Relaxed structures: PbSiCSn

In PbSiCSn, every Si atom was replaced by Hf or Ta. Each began in the structure of PbSiCSn, and the atoms and the lattice relaxed within its symmetry.

PbHfCSn (R3m), unstable to distortion according to a learned potential, relaxed in rev-vdW-DF2 (VASP):
{"group": "R3m", "cell": {"a": 3.48, "c": 53.242}, "sites": [["C", "3a", 0, 0, 0.0675], ["C", "3a", 0, 0, 0.556], ["Hf", "3a", 0, 0, 0.5174], ["Hf", "3a", 0, 0, 0.7463], ["Pb", "3a", 0, 0, 0.2962], ["Pb", "3a", 0, 0, 0.8028], ["Sn", "3a", 0, 0, 0.0253], ["Sn", "3a", 0, 0, 0.2384]]}

PbHfCSn (R3m), unstable to distortion according to a learned potential, relaxed in LDA (SIESTA):
{"group": "R3m", "cell": {"a": 3.426, "c": 52.26}, "sites": [["C", "3a", 0, 0, 0.4436], ["C", "3a", 0, 0, 0.933], ["Hf", "3a", 0, 0, 0.2537], ["Hf", "3a", 0, 0, 0.4826], ["Pb", "3a", 0, 0, 0.1974], ["Pb", "3a", 0, 0, 0.703], ["Sn", "3a", 0, 0, 0.7609], ["Sn", "3a", 0, 0, 0.9758]]}

PbTaCSn (R3m), unstable to distortion according to a learned potential, relaxed in r2SCAN+rVV10 (VASP):
{"group": "R3m", "cell": {"a": 3.353, "c": 52.622}, "sites": [["C", "3a", 0, 0, 0.4456], ["C", "3a", 0, 0, 0.9321], ["Pb", "3a", 0, 0, 0.1967], ["Pb", "3a", 0, 0, 0.7034], ["Sn", "3a", 0, 0, 0.7613], ["Sn", "3a", 0, 0, 0.9757], ["Ta", "3a", 0, 0, 0.2521], ["Ta", "3a", 0, 0, 0.4831]]}

PbTaCSn (R3m), unstable to distortion according to a learned potential, relaxed in rev-vdW-DF2 (VASP):
{"group": "R3m", "cell": {"a": 3.364, "c": 52.672}, "sites": [["C", "3a", 0, 0, 0.4456], ["C", "3a", 0, 0, 0.9323], ["Pb", "3a", 0, 0, 0.1968], ["Pb", "3a", 0, 0, 0.7025], ["Sn", "3a", 0, 0, 0.7609], ["Sn", "3a", 0, 0, 0.9764], ["Ta", "3a", 0, 0, 0.2523], ["Ta", "3a", 0, 0, 0.4832]]}

PbTaCSn (R3m), unstable to distortion according to a learned potential, relaxed in LDA (SIESTA):
{"group": "R3m", "cell": {"a": 3.316, "c": 51.889}, "sites": [["C", "3a", 0, 0, 0.4455], ["C", "3a", 0, 0, 0.9324], ["Pb", "3a", 0, 0, 0.1969], ["Pb", "3a", 0, 0, 0.7022], ["Sn", "3a", 0, 0, 0.7606], ["Sn", "3a", 0, 0, 0.9769], ["Ta", "3a", 0, 0, 0.2522], ["Ta", "3a", 0, 0, 0.4833]]}
